Relaxed structures: ZrRhAs

One point defect at a time was put into ZrRhAs: Rh-on-Zr antisite; Rh vacancy; H interstitial. The perfect cell has 27 atoms. Its lattice was held, and the atoms relaxed.

A neutral Rh-on-Zr antisite in ZrRhAs (P31m), 27-atom cell, relaxed in r2SCAN:
27
Lattice="3.34 5.7851 -3.8642 3.34 -5.7851 -3.8642 -6.68 0 -3.8642" pbc="T T T"
Rh -0.851 1.473 -9.698
Rh -1.049 -1.52 -9.65
Rh 1.841 0.149 -9.65
Zr 1.36 -2.355 -7.819
As 0.001 -0.002 -7.792
Zr -1.974 -3.438 -7.709
Zr -2.792 -0.028 -7.747
Zr 3.965 -0.01 -7.709
Zr 1.421 2.404 -7.747
As -3.297 5.711 -7.682
Zr -1.961 3.397 -7.646
As 0.113 -3.744 -5.789
As 3.186 -1.969 -5.789
As -3.437 -1.941 -5.802
Rh -0.952 -1.473 -5.786
Rh -4.929 0.07 -5.786
Rh 1.752 0.087 -5.786
Rh -0.794 1.374 -5.813
As -3.322 1.948 -5.794
As 3.399 2.006 -5.802
As -0.026 3.851 -5.794
Rh 2.404 4.303 -5.786
Rh 1.35 -2.338 -3.899
Zr -2.705 0.02 -3.859
Zr 1.336 2.353 -3.859
As 0.081 -0.14 -3.846
Rh -0.798 1.383 -1.92

A neutral Rh-on-Zr antisite in ZrRhAs (P31m), 27-atom cell, relaxed in PBEsol:
27
Lattice="3.3092 5.7317 -3.8447 3.3092 -5.7317 -3.8447 -6.6185 0 -3.8447" pbc="T T T"
Rh -0.98 -1.49 -9.614
Rh 1.781 0.104 -9.614
Rh -0.85 1.473 -9.642
Zr 1.349 -2.337 -7.77
As -0.009 0.015 -7.753
Zr -1.961 -3.395 -7.674
Zr -2.772 -0.026 -7.705
Zr 3.921 0.001 -7.674
Zr 1.409 2.388 -7.705
Zr -1.942 3.364 -7.613
As -3.281 5.682 -7.648
As 0.087 -3.732 -5.757
As -3.379 -1.918 -5.771
As 3.188 -1.941 -5.757
Rh -0.883 -1.444 -5.773
Rh -4.913 0.031 -5.754
Rh 1.692 0.043 -5.773
Rh -0.798 1.382 -5.78
As -3.304 1.914 -5.763
As 3.351 1.968 -5.771
As -0.006 3.819 -5.763
Rh 2.43 4.27 -5.754
Rh 1.347 -2.333 -3.867
As 0.073 -0.127 -3.825
Zr -2.684 0.022 -3.837
Zr 1.323 2.335 -3.837
Rh -0.806 1.396 -1.899

A neutral Rh vacancy in ZrRhAs (P31m), 27-atom cell, relaxed in r2SCAN:
26
Lattice="3.34 5.7851 -3.8642 3.34 -5.7851 -3.8642 -6.68 0 -3.8642" pbc="T T T"
As -0.024 0.041 -11.543
Rh -0.814 -1.514 -9.673
Rh 1.719 -0.052 -9.673
As -0.031 0.053 -7.808
Zr -1.968 -3.411 -7.732
Zr 1.355 -2.347 -7.726
Zr -2.744 -0.008 -7.72
Zr 3.938 -0.001 -7.732
Zr 1.379 2.373 -7.72
Zr -1.984 3.436 -7.717
Rh -0.891 1.544 -5.888
As -0.03 -3.871 -5.793
As -3.335 -1.962 -5.787
As 3.368 -1.909 -5.793
Rh -0.841 -1.485 -5.821
Rh -4.962 -0.045 -5.768
Rh 1.707 -0.014 -5.821
As -3.36 1.901 -5.796
As 3.366 1.907 -5.787
As 0.033 3.861 -5.796
Rh 2.52 4.275 -5.768
Rh 2.447 -4.239 -5.732
Zr 1.36 -2.355 -3.856
Zr -2.704 0.01 -3.861
As 0.006 -0.01 -3.856
Zr 1.343 2.347 -3.861

A neutral Rh vacancy in ZrRhAs (P31m), 27-atom cell, relaxed in PBEsol:
26
Lattice="3.3092 5.7317 -3.8447 3.3092 -5.7317 -3.8447 -6.6185 0 -3.8447" pbc="T T T"
As -0.021 0.036 -11.475
Rh -0.805 -1.483 -9.621
Rh 1.687 -0.044 -9.621
As -0.037 0.064 -7.778
Zr -1.947 -3.372 -7.691
Zr 1.347 -2.332 -7.689
Zr -2.735 -0.012 -7.683
Zr 3.894 0 -7.691
Zr 1.378 2.362 -7.683
Zr -1.956 3.387 -7.681
As -0.023 -3.832 -5.767
As -3.311 -1.952 -5.758
As 3.33 -1.896 -5.767
Rh -0.831 -1.446 -5.794
Rh 1.668 -0.003 -5.794
Rh -0.865 1.498 -5.839
As -3.324 1.887 -5.767
As 3.346 1.892 -5.758
As 0.027 3.822 -5.767
Rh 2.445 -4.235 -5.715
Rh -4.938 -0.034 -5.737
Rh 2.498 4.259 -5.737
Zr 1.358 -2.352 -3.834
Zr -2.691 0.005 -3.844
As 0.009 -0.015 -3.837
Zr 1.341 2.333 -3.844

A neutral H interstitial in ZrRhAs (P31m), 27-atom cell, relaxed in r2SCAN:
28
Lattice="3.34 5.7851 -3.8642 3.34 -5.7851 -3.8642 -6.68 0 -3.8642" pbc="T T T"
Rh -0.838 -1.527 -9.664
Rh 1.698 -0.016 -9.652
Rh -0.838 1.494 -9.664
Zr -1.987 -3.424 -7.736
Zr 1.372 -2.397 -7.712
Zr -2.627 -0.016 -7.71
As 0.08 -0.016 -7.702
Zr 3.969 -0.016 -7.73
Zr 1.372 2.364 -7.712
Zr -1.987 3.391 -7.736
Rh 2.483 -4.258 -5.769
As -0.002 -3.89 -5.787
As -3.328 -1.948 -5.801
As 3.375 -1.935 -5.802
Rh -0.841 -1.551 -5.794
Rh -0.841 1.518 -5.794
As -3.328 1.916 -5.801
As 3.375 1.902 -5.802
As -0.002 3.857 -5.787
Rh 2.483 4.225 -5.769
Rh 1.73 -0.016 -5.719
Zr 1.353 -2.355 -3.871
As -6.653 -0.016 -3.878
Zr -2.849 -0.016 -3.882
As -0.251 -0.016 -3.851
H 2.007 -0.016 -3.924
Zr 1.353 2.322 -3.871
Rh 1.688 -0.016 -2.04

A neutral H interstitial in ZrRhAs (P31m), 27-atom cell, relaxed in PBEsol:
28
Lattice="3.3092 5.7317 -3.8447 3.3092 -5.7317 -3.8447 -6.6185 0 -3.8447" pbc="T T T"
Rh -0.825 -1.486 -9.615
Rh 1.676 -0.016 -9.602
Rh -0.825 1.454 -9.615
Zr -1.959 -3.384 -7.695
Zr 1.365 -2.383 -7.676
Zr -2.62 -0.016 -7.676
As 0.072 -0.016 -7.671
Zr 3.923 -0.016 -7.69
Zr 1.365 2.351 -7.676
Zr -1.959 3.352 -7.695
As -0.003 -3.843 -5.757
As -3.3 -1.933 -5.771
As 3.341 -1.927 -5.774
Rh -0.831 -1.5 -5.768
Rh -0.831 1.468 -5.768
As -3.3 1.901 -5.771
As 3.341 1.895 -5.774
As -0.003 3.811 -5.757
Rh 2.462 -4.255 -5.738
Rh 1.71 -0.016 -5.72
Rh 2.462 4.222 -5.738
Zr 1.348 -2.333 -3.851
As -6.589 -0.016 -3.852
Zr -2.823 -0.016 -3.857
H 1.963 -0.016 -3.914
Zr 1.348 2.301 -3.851
As -0.227 -0.016 -3.829
Rh 1.668 -0.016 -1.995
